Relaxed structures: ZrSnS4

Superlattices of ZrSnS4 and ZrSnSe4 were built with (100) interfaces. Each has n planes of S and then n of Se, and n was varied. Indices refer to the conventional cell of the ordered crystal (C2/m). On the hexagonal axes of the simpler crystal in which Zr and Sn aren't told apart, (100) is of the type {0001}. Each stands free: its atoms and lattice relaxed, so the two kinds of layer share one in-plane lattice. The two pure crystals are given unstrained, in the same structure.

ZrSnS4 (C2/m), relaxed in LDA (SIESTA):
{"group": "C2/m", "cell": {"a": 12.652, "b": 3.615, "c": 6.353, "beta": 118.6}, "sites": [["S", "4i", 0.132, 0.5, 0.9686], ["S", "4i", 0.1335, 0, 0.4607], ["Sn", "2d", 0, 0.5, 0.5], ["Zr", "2a", 0, 0, 0]]}

ZrSnSe2S2 (Cm), 1 + 1 superlattice, relaxed in r2SCAN+D3(BJ) (VASP):
{"group": "Cm", "cell": {"a": 13.679, "b": 3.726, "c": 6.554, "beta": 117.42}, "sites": [["S", "2a", 0.377, 0, 0.0539], ["S", "2a", 0.3811, 0.5, 0.5366], ["Se", "2a", 0.1248, 0.5, 0.9714], ["Se", "2a", 0.1284, 0, 0.446], ["Sn", "2a", 0.0092, 0.5, 0.5165], ["Zr", "2a", 0.4796, 0.5, 0.9756]]}

ZrSnSe2S2 (Cm), 1 + 1 superlattice, relaxed in PBE+D3(BJ) (VASP):
{"group": "Cm", "cell": {"a": 13.479, "b": 3.699, "c": 6.558, "beta": 118.09}, "sites": [["S", "2a", 0.1217, 0, 0.4662], ["S", "2a", 0.1283, 0.5, 0.9509], ["Se", "2a", 0.3667, 0.5, 0.5584], ["Se", "2a", 0.3713, 0, 0.0189], ["Sn", "2a", 0.4872, 0, 0.4779], ["Zr", "2a", 0.0247, 0, 0.0277]]}

ZrSnSe2S2 (Cm), 1 + 1 superlattice, relaxed in LDA (SIESTA):
{"group": "Cm", "cell": {"a": 13.148, "b": 3.668, "c": 6.531, "beta": 118.81}, "sites": [["S", "2a", 0.3677, 0, 0.0447], ["S", "2a", 0.3747, 0.5, 0.5334], ["Se", "2a", 0.1317, 0.5, 0.9864], ["Se", "2a", 0.138, 0, 0.4405], ["Sn", "2a", 0.0139, 0.5, 0.5227], ["Zr", "2a", 0.4739, 0.5, 0.9722]]}

ZrSnSe2S2 (P2/m), 2 + 2 superlattice, relaxed in r2SCAN+D3(BJ) (VASP):
{"group": "P2/m", "cell": {"a": 6.545, "b": 3.716, "c": 12.153, "beta": 91.14}, "sites": [["S", "2m", 0.3335, 0, 0.8823], ["S", "2n", 0.1678, 0.5, 0.1167], ["Se", "2m", 0.3352, 0, 0.3674], ["Se", "2n", 0.168, 0.5, 0.6318], ["Sn", "1c", 0, 0, 0.5], ["Sn", "1e", 0.5, 0.5, 0], ["Zr", "1a", 0, 0, 0], ["Zr", "1h", 0.5, 0.5, 0.5]]}

ZrSnSe2S2 (P2/m), 2 + 2 superlattice, relaxed in PBE+D3(BJ) (VASP):
{"group": "P2/m", "cell": {"a": 6.561, "b": 3.677, "c": 11.843, "beta": 90.95}, "sites": [["S", "2m", 0.3298, 0, 0.8774], ["S", "2n", 0.1655, 0.5, 0.1213], ["Se", "2m", 0.3369, 0, 0.3615], ["Se", "2n", 0.1741, 0.5, 0.6378], ["Sn", "1c", 0, 0, 0.5], ["Sn", "1e", 0.5, 0.5, 0], ["Zr", "1a", 0, 0, 0], ["Zr", "1h", 0.5, 0.5, 0.5]]}

ZrSnSe2S2 (P2/m), 2 + 2 superlattice, relaxed in LDA (SIESTA):
{"group": "P2/m", "cell": {"a": 6.52, "b": 3.661, "c": 11.415, "beta": 91.1}, "sites": [["S", "2m", 0.325, 0, 0.8725], ["S", "2n", 0.163, 0.5, 0.1253], ["Se", "2m", 0.3384, 0, 0.3577], ["Se", "2n", 0.1776, 0.5, 0.6429], ["Sn", "1c", 0, 0, 0.5], ["Sn", "1e", 0.5, 0.5, 0], ["Zr", "1a", 0, 0, 0], ["Zr", "1h", 0.5, 0.5, 0.5]]}

ZrSnSe4 (C2/m), relaxed in r2SCAN+D3(BJ) (VASP):
{"group": "C2/m", "cell": {"a": 13.915, "b": 3.795, "c": 6.683, "beta": 117.32}, "sites": [["Se", "4i", 0.127, 0.5, 0.9611], ["Se", "4i", 0.1271, 0, 0.4574], ["Sn", "2d", 0, 0.5, 0.5], ["Zr", "2a", 0, 0, 0]]}

ZrSnSe4 (C2/m), relaxed in LDA (SIESTA):
{"group": "C2/m", "cell": {"a": 13.28, "b": 3.746, "c": 6.686, "beta": 119.1}, "sites": [["Se", "4i", 0.1355, 0.5, 0.974], ["Se", "4i", 0.1374, 0, 0.4586], ["Sn", "2d", 0, 0.5, 0.5], ["Zr", "2a", 0, 0, 0]]}
